Crystal record: Pb3Ge4S3Se4 (R3m)

Pb3Ge4S3Se4 was built from Sn3Ge4S3Se4 (R3m; itself made from GeSe by substitution) by replacing Sn by Pb.

Structure relaxed by PBEsol in our DFT code. Relaxed separately: the hybrid PBE0-1/3+SOC (our DFT code) and the machine-learned potential SevenNet-l3i5.

Computing times, on virtual CPUs of a shared AMD EPYC server
Method | k-points | One run
PBEsol (our DFT code) | 9×9×9 | 2.5 min on 2 CPUs
r2SCAN (our DFT code) | 9×9×9 | 2.5 min on 2 CPUs
HSE06 (our DFT code) | 5×5×5 | 84 s on 8 CPUs
PBE0-1/3+SOC (our DFT code) | 4×4×4 | 6.2 min on 16 CPUs
SevenNet-l3i5 | n/a | under 1 s on 1 CPU
One run is the wall time to compute the 14-atom cell from scratch, at fixed geometry with those k-points, plus any analysis of its bands, orbitals and charges, which differs between methods. Semilocal runs correct the energies, forces and stresses of PBE0-1/3+SOC (our DFT code) for a coarse k-mesh, and a single run's time leaves them out.

A machine-learned potential finds that this structure, once disturbed, distorts and gains at least 18 meV per atom. The formation energy's elemental references include the S8 molecule. PBE0-1/3 is a global hybrid on PBE, with a third of exact exchange in place of PBE0's quarter.

Method | Formation energy (eV/atom) | Volume per atom (Å³)
PBEsol | −0.351 | 23.16
PBE0-1/3+SOC | n/a | 25.00
SevenNet-l3i5 | −0.330 | 24.88

Local-orbital BLYP in the program SIESTA disagrees on the volume per atom, giving 27.96 Å³.

At 0 K, SevenNet-l3i5 finds it unstable, with imaginary vibration at the zone centre (down to 70i cm⁻¹).

data_Pb3Ge4S3Se4
_symmetry_space_group_name_H-M 'R3m'
_symmetry_Int_Tables_number 160
_cell_length_a 4.01
_cell_length_b 4.01
_cell_length_c 69.86
_cell_angle_alpha 90
_cell_angle_beta 90
_cell_angle_gamma 120
loop_
_atom_site_label
_atom_site_fract_x
_atom_site_fract_y
_atom_site_fract_z
S1 0 0 0.2229
S2 0 0 0.0621
S3 0 0 0.3543
Ge1 0 0 0.0001
Ge2 0 0 0.2881
Ge3 0 0 0.5763
Ge4 0 0 0.708
Se1 0 0 0.6444
Se2 0 0 0.9325
Se3 0 0 0.5032
Se4 0 0 0.7817
Pb1 0 0 0.8634
Pb2 0 0 0.1421
Pb3 0 0 0.4208